Relaxed structures: IrSn

In IrSn, one Sn atom in 18 was replaced by Al, Si or Sb. All runs used one cell of 36 atoms, in which the atoms and the lattice relaxed.

IrSn (P-3m1), relaxed in r2SCAN:
{"group": "P-3m1", "cell": {"a": 3.988, "c": 5.637}, "sites": [["Ir", "1a", 0, 0, 0], ["Ir", "1b", 0, 0, 0.5], ["Sn", "2d", "1/3", "2/3", 0.2499]]}

IrSn (P-3m1), relaxed in HSE06:
{"group": "P-3m1", "cell": {"a": 3.961, "c": 5.653}, "sites": [["Ir", "1a", 0, 0, 0], ["Ir", "1b", 0, 0, 0.5], ["Sn", "2d", "1/3", "2/3", 0.7501]]}

Al substituting for Sn in IrSn (P-3m1), 1 in 18, relaxed in r2SCAN:
{"group": "R3m", "cell": {"a": 11.893, "c": 16.941}, "sites": [["Al", "3a", 0, 0, 0.0266], ["Ir", "9b", 0.2109, 0.1055, 0.1088], ["Ir", "9b", 0.211, 0.1055, 0.9453], ["Ir", "9b", 0.2215, 0.1107, 0.2786], ["Ir", "9b", 0.2217, 0.1109, 0.4452], ["Ir", "9b", 0.222, 0.4441, 0.2781], ["Ir", "9b", 0.2221, 0.4443, 0.4438], ["Sn", "3a", 0, 0, 0.3624], ["Sn", "3a", 0, 0, 0.6942], ["Sn", "9b", 0.106, 0.553, 0.525], ["Sn", "9b", 0.1071, 0.5535, 0.1964], ["Sn", "9b", 0.111, 0.5555, 0.8622], ["Sn", "18c", 0.003, 0.3359, 0.6944]]}

Al substituting for Sn in IrSn (P-3m1), 1 in 18, relaxed in PBEsol:
{"group": "R3m", "cell": {"a": 11.872, "c": 16.817}, "sites": [["Al", "3a", 0, 0, 0.027], ["Ir", "9b", 0.211, 0.1055, 0.9453], ["Ir", "9b", 0.2115, 0.1058, 0.1088], ["Ir", "9b", 0.2214, 0.1107, 0.2785], ["Ir", "9b", 0.2215, 0.1108, 0.4453], ["Ir", "9b", 0.222, 0.444, 0.2781], ["Ir", "9b", 0.2222, 0.4444, 0.4438], ["Sn", "3a", 0, 0, 0.3623], ["Sn", "3a", 0, 0, 0.6941], ["Sn", "9b", 0.1061, 0.553, 0.525], ["Sn", "9b", 0.1069, 0.5535, 0.1964], ["Sn", "9b", 0.111, 0.5555, 0.862], ["Sn", "18c", 0.0028, 0.3358, 0.6944]]}

Al substituting for Sn in IrSn (P-3m1), 1 in 18, relaxed in HSE06:
{"group": "R3m", "cell": {"a": 11.798, "c": 17.01}, "sites": [["Al", "3a", 0, 0, 0.5242], ["Ir", "9b", 0.2063, 0.1031, 0.6093], ["Ir", "9b", 0.2096, 0.1048, 0.4439], ["Ir", "9b", 0.2211, 0.4422, 0.9436], ["Ir", "9b", 0.2219, 0.1109, 0.1123], ["Ir", "9b", 0.2221, 0.111, 0.9451], ["Ir", "9b", 0.2221, 0.111, 0.779], ["Sn", "3a", 0, 0, 0.1961], ["Sn", "3a", 0, 0, 0.8624], ["Sn", "9b", 0.1041, 0.552, 0.023], ["Sn", "9b", 0.1079, 0.554, 0.6969], ["Sn", "9b", 0.1094, 0.5547, 0.3638], ["Sn", "18c", 0.0056, 0.3376, 0.1945]]}

Si substituting for Sn in IrSn (P-3m1), 1 in 18, relaxed in r2SCAN:
{"group": "R3m", "cell": {"a": 11.844, "c": 16.951}, "sites": [["Ir", "9b", 0.1893, 0.0946, 0.6084], ["Ir", "9b", 0.1967, 0.0984, 0.4431], ["Ir", "9b", 0.2196, 0.1098, 0.114], ["Ir", "9b", 0.2198, 0.4396, 0.9435], ["Ir", "9b", 0.2219, 0.1109, 0.9449], ["Ir", "9b", 0.2221, 0.4442, 0.446], ["Si", "3a", 0, 0, 0.5213], ["Sn", "3a", 0, 0, 0.1996], ["Sn", "3a", 0, 0, 0.8626], ["Sn", "9b", 0.0977, 0.5488, 0.0184], ["Sn", "9b", 0.1057, 0.5528, 0.3668], ["Sn", "9b", 0.1072, 0.5536, 0.6983], ["Sn", "18c", 0.0102, 0.341, 0.1944]]}

Si substituting for Sn in IrSn (P-3m1), 1 in 18, relaxed in PBEsol:
{"group": "R3m", "cell": {"a": 11.815, "c": 16.839}, "sites": [["Ir", "9b", 0.1883, 0.0941, 0.1085], ["Ir", "9b", 0.1967, 0.0984, 0.9426], ["Ir", "9b", 0.2192, 0.1096, 0.6142], ["Ir", "9b", 0.2195, 0.4389, 0.4435], ["Ir", "9b", 0.2218, 0.1109, 0.4449], ["Ir", "9b", 0.222, 0.4441, 0.9461], ["Si", "3a", 0, 0, 0.0207], ["Sn", "3a", 0, 0, 0.3625], ["Sn", "3a", 0, 0, 0.7003], ["Sn", "9b", 0.097, 0.5485, 0.518], ["Sn", "9b", 0.1052, 0.5526, 0.8671], ["Sn", "9b", 0.1075, 0.5537, 0.1984], ["Sn", "18c", 0.0108, 0.3413, 0.6944]]}

Si substituting for Sn in IrSn (P-3m1), 1 in 18, relaxed in HSE06:
{"group": "R3m", "cell": {"a": 11.761, "c": 16.989}, "sites": [["Ir", "9b", 0.1871, 0.0936, 0.1087], ["Ir", "9b", 0.1951, 0.0975, 0.9428], ["Ir", "9b", 0.2188, 0.1094, 0.6145], ["Ir", "9b", 0.219, 0.438, 0.4432], ["Ir", "9b", 0.2214, 0.1107, 0.445], ["Ir", "9b", 0.2222, 0.4444, 0.9458], ["Si", "3a", 0, 0, 0.0211], ["Sn", "3a", 0, 0, 0.3622], ["Sn", "3a", 0, 0, 0.7012], ["Sn", "9b", 0.0966, 0.5483, 0.5171], ["Sn", "9b", 0.1044, 0.5522, 0.8672], ["Sn", "9b", 0.1068, 0.5534, 0.1991], ["Sn", "18c", 0.0116, 0.3423, 0.6942]]}

Sb substituting for Sn in IrSn (P-3m1), 1 in 18, relaxed in r2SCAN:
{"group": "R3m", "cell": {"a": 11.976, "c": 16.877}, "sites": [["Ir", "9b", 0.2168, 0.1084, 0.611], ["Ir", "9b", 0.2186, 0.1093, 0.4438], ["Ir", "9b", 0.2211, 0.1106, 0.1118], ["Ir", "9b", 0.2215, 0.443, 0.9446], ["Ir", "9b", 0.2218, 0.4435, 0.4446], ["Ir", "9b", 0.2221, 0.4441, 0.6109], ["Sb", "3a", 0, 0, 0.5263], ["Sn", "3a", 0, 0, 0.196], ["Sn", "3a", 0, 0, 0.861], ["Sn", "9b", 0.1087, 0.5544, 0.0255], ["Sn", "9b", 0.1094, 0.5547, 0.363], ["Sn", "9b", 0.1109, 0.2219, 0.0282], ["Sn", "18c", 0.0014, 0.334, 0.1944]]}

Sb substituting for Sn in IrSn (P-3m1), 1 in 18, relaxed in PBEsol:
{"group": "R3m", "cell": {"a": 11.952, "c": 16.756}, "sites": [["Ir", "9b", 0.2166, 0.1083, 0.6111], ["Ir", "9b", 0.2186, 0.1093, 0.4437], ["Ir", "9b", 0.2211, 0.1105, 0.1118], ["Ir", "9b", 0.2214, 0.4429, 0.9445], ["Ir", "9b", 0.2217, 0.4434, 0.4447], ["Ir", "9b", 0.222, 0.4441, 0.6109], ["Sb", "3a", 0, 0, 0.5262], ["Sn", "3a", 0, 0, 0.1961], ["Sn", "3a", 0, 0, 0.861], ["Sn", "9b", 0.1087, 0.5544, 0.0254], ["Sn", "9b", 0.1094, 0.5547, 0.3631], ["Sn", "9b", 0.1109, 0.2219, 0.0282], ["Sn", "18c", 0.0016, 0.334, 0.1944]]}

Sb substituting for Sn in IrSn (P-3m1), 1 in 18, relaxed in HSE06:
{"group": "R3m", "cell": {"a": 11.896, "c": 16.919}, "sites": [["Ir", "9b", 0.216, 0.108, 0.1108], ["Ir", "9b", 0.2181, 0.1091, 0.9439], ["Ir", "9b", 0.221, 0.1105, 0.6119], ["Ir", "9b", 0.2213, 0.4427, 0.4446], ["Ir", "9b", 0.2218, 0.4436, 0.9445], ["Ir", "9b", 0.2222, 0.4443, 0.111], ["Sb", "3a", 0, 0, 0.026], ["Sn", "3a", 0, 0, 0.3609], ["Sn", "3a", 0, 0, 0.6965], ["Sn", "9b", 0.1085, 0.5542, 0.5252], ["Sn", "9b", 0.1091, 0.5546, 0.8631], ["Sn", "9b", 0.1109, 0.2219, 0.5284], ["Sn", "18c", 0.0015, 0.3342, 0.6944]]}
